Computed properties of Mn2AsP (P21/c)

This crystal was built from MnP (Pnma) by making a 2 + 2 superlattice of P and As (010) planes.

Structure relaxed by PBEsol in the program VASP. Relaxed separately: the machine-learned potential PET-OMat-S.

Computing times, on virtual CPUs of a shared Intel Xeon server
Method | k-points | One run
PBEsol (VASP) | 6×5×5 | 3.3 min on 8 CPUs
PET-OMat-S | n/a | under 1 s on 1 CPU
One run is the wall time to compute the 16-atom cell from scratch, at fixed geometry with those k-points, plus any analysis of its bands, orbitals and charges, which differs between methods.

The formation energy's elemental references include antiferromagnetic fcc Mn and orthorhombic P. Bulk Mn2AsP (2 + 2 superlattice) was computed with parallel spins. At its relaxed geometry under PBEsol, the lower of two antiparallel starts ends about 50 meV per magnetic atom higher, and no other order was tried.

The crystal is monoclinic (P21/c). Its primitive cell in POSCAR format:
Mn2AsP
1.0
0 -5.2274 -0.0024
-5.8926 0 0
0 -0.0031 -6.4704
As P Mn
4 4 8
Direct
0.304 0.9126 0.876
0.696 0.0874 0.624
0.804 0.5874 0.876
0.196 0.4126 0.624
0.312 0.9381 0.3699
0.688 0.0619 0.1301
0.812 0.5619 0.3699
0.188 0.4381 0.1301
0.4957 0.3011 0.9029
0.4956 0.3052 0.3519
0.5043 0.6989 0.5971
0.5044 0.6948 0.1481
0.9957 0.1989 0.9029
0.9956 0.1948 0.3519
0.0043 0.8011 0.5971
0.0044 0.8052 0.1481

At 0 K, PET-OMat-S finds no imaginary vibration in a supercell of 32 atoms.

Property | PBEsol | PET-OMat-S
Formation energy (eV/atom) | −0.540 | −0.481
Spin moment per atom (μB) | 0.67 | n/a
Volume per atom (Å³) | 12.46 | 13.10
Bulk modulus (GPa) | n/a | 156

It has no band gap in PBEsol, and the states at the Fermi level are mainly Mn d. In GPAW, PBEsol converged to another spin state.